Computed properties of Co3Ni (I4/mmm)

This crystal was modelled from Fe3Ni (I4/mmm; itself made from Fe by substitution) by replacing Fe by Co.

Structure relaxed by PBEsol in the program VASP. Relaxed separately: the machine-learned potential MACE-MPA-0 and rSCAN (GPAW).

Computing times, on virtual CPUs of a shared AMD EPYC server
Method | k-points | One run
PBEsol (VASP) | 14×14×14 | not given
rSCAN (GPAW) | 14×14×14 | 33 min on 8 CPUs
MACE-MPA-0 | n/a | under 1 s on 1 CPU
One run is the wall time to compute the 4-atom cell from scratch, at fixed geometry with those k-points, plus any analysis of its bands, orbitals and charges, which differs between methods.

The Fermi velocity is from interpolated bands, which at times puts it 10 to 20% too low. The density of states is a broadened average over interpolated bands, and can be 20% or more from the value at the Fermi level itself. Bulk Co3Ni was computed with parallel spins. At its relaxed geometry under PBEsol, the lower of two antiparallel starts ends about 110 meV per magnetic atom higher, and no other order was tried.

The crystal is tetragonal, I4/mmm (No. 139), with a = 3.476 Å, c = 6.867 Å. Its sites are Co 2b (0, 0, 1/2), 4d (0, 1/2, 1/4); Ni 2a (0, 0, 0).

Formation energy (eV/atom): PBEsol gives 0.006, MACE-MPA-0 gives 0.006
Spin moment per atom (μB): PBEsol gives 1.38, rSCAN gives 1.55
Volume per atom (Å³): PBEsol gives 10.37, MACE-MPA-0 gives 10.95, rSCAN gives 10.70
Bulk modulus (GPa): MACE-MPA-0 gives 216
Density of states at E_F (states/eV per atom): PBEsol gives 1.03, rSCAN gives 0.75
Mean Fermi velocity (10⁵ m/s): PBEsol gives 3.1, rSCAN gives 4.0

It has no band gap in PBEsol, and the states at the Fermi level are mainly Co d. PBEsol in the program GPAW has no result, as it didn't converge within the allowed steps. LDA in the program GPAW has no result, as it didn't converge within the allowed steps.

A sample of this composition has been made, with a cell that fits Fm-3m (Evdokimenko et al., 2022).

At 0 K, MACE-MPA-0 finds no imaginary vibration in a supercell of 32 atoms.